Relaxed structures: NbCrPt6

In NbCrPt6, one Cr atom in 4 was replaced by V, Fe or Mo. All runs used one cell of 32 atoms, in which the atoms and the lattice relaxed.

V substituting for Cr in NbCrPt6 (P4/mmm), 1 in 4, spin-polarized, relaxed in r2SCAN:
{"group": "I4/mmm", "cell": {"a": 7.896, "c": 15.724}, "sites": [["Cr", "2b", 0, 0, 0.5], ["Cr", "4c", 0, 0.5, 0], ["Nb", "4d", 0, 0.5, 0.25], ["Nb", "4e", 0, 0, 0.2505], ["Pt", "8f", 0.25, 0.25, 0.25], ["Pt", "8h", 0.2495, 0.2495, 0], ["Pt", "16n", 0, 0.2481, 0.1258], ["Pt", "16n", 0, 0.2511, 0.3731], ["V", "2a", 0, 0, 0]]}

V substituting for Cr in NbCrPt6 (P4/mmm), 1 in 4, spin-polarized, relaxed in PBEsol:
{"group": "I4/mmm", "cell": {"a": 7.837, "c": 15.626}, "sites": [["Cr", "2b", 0, 0, 0.5], ["Cr", "4c", 0, 0.5, 0], ["Nb", "4d", 0, 0.5, 0.25], ["Nb", "4e", 0, 0, 0.2509], ["Pt", "8f", 0.25, 0.25, 0.25], ["Pt", "8h", 0.2484, 0.2484, 0], ["Pt", "16n", 0, 0.2477, 0.1249], ["Pt", "16n", 0, 0.251, 0.3742], ["V", "2a", 0, 0, 0]]}

Fe substituting for Cr in NbCrPt6 (P4/mmm), 1 in 4, spin-polarized, relaxed in r2SCAN:
{"group": "I4/mmm", "cell": {"a": 7.894, "c": 15.705}, "sites": [["Cr", "2b", 0, 0, 0.5], ["Cr", "4c", 0, 0.5, 0], ["Fe", "2a", 0, 0, 0], ["Nb", "4d", 0, 0.5, 0.25], ["Nb", "4e", 0, 0, 0.2503], ["Pt", "8f", 0.25, 0.25, 0.25], ["Pt", "8h", 0.2487, 0.2487, 0.5], ["Pt", "16n", 0, 0.248, 0.1252], ["Pt", "16n", 0, 0.2512, 0.373]]}

Fe substituting for Cr in NbCrPt6 (P4/mmm), 1 in 4, spin-polarized, relaxed in PBEsol:
{"group": "I4/mmm", "cell": {"a": 7.838, "c": 15.604}, "sites": [["Cr", "2b", 0, 0, 0.5], ["Cr", "4c", 0, 0.5, 0], ["Fe", "2a", 0, 0, 0], ["Nb", "4d", 0, 0.5, 0.25], ["Nb", "4e", 0, 0, 0.2502], ["Pt", "8f", 0.25, 0.25, 0.25], ["Pt", "8h", 0.2491, 0.2491, 0.5], ["Pt", "16n", 0, 0.2489, 0.1247], ["Pt", "16n", 0, 0.2506, 0.374]]}

Mo substituting for Cr in NbCrPt6 (P4/mmm), 1 in 4, spin-polarized, relaxed in r2SCAN:
{"group": "I4/mmm", "cell": {"a": 7.902, "c": 15.767}, "sites": [["Cr", "2b", 0, 0, 0.5], ["Cr", "4c", 0, 0.5, 0], ["Mo", "2a", 0, 0, 0], ["Nb", "4d", 0, 0.5, 0.25], ["Nb", "4e", 0, 0, 0.2519], ["Pt", "8f", 0.25, 0.25, 0.25], ["Pt", "8h", 0.2479, 0.2479, 0], ["Pt", "16n", 0, 0.247, 0.126], ["Pt", "16n", 0, 0.251, 0.3731]]}

Mo substituting for Cr in NbCrPt6 (P4/mmm), 1 in 4, spin-polarized, relaxed in PBEsol:
{"group": "I4/mmm", "cell": {"a": 7.848, "c": 15.667}, "sites": [["Cr", "2b", 0, 0, 0.5], ["Cr", "4c", 0, 0.5, 0], ["Mo", "2a", 0, 0, 0], ["Nb", "4d", 0, 0.5, 0.25], ["Nb", "4e", 0, 0, 0.2517], ["Pt", "8f", 0.25, 0.25, 0.25], ["Pt", "8h", 0.248, 0.248, 0], ["Pt", "16n", 0, 0.2475, 0.1253], ["Pt", "16n", 0, 0.2509, 0.3741]]}
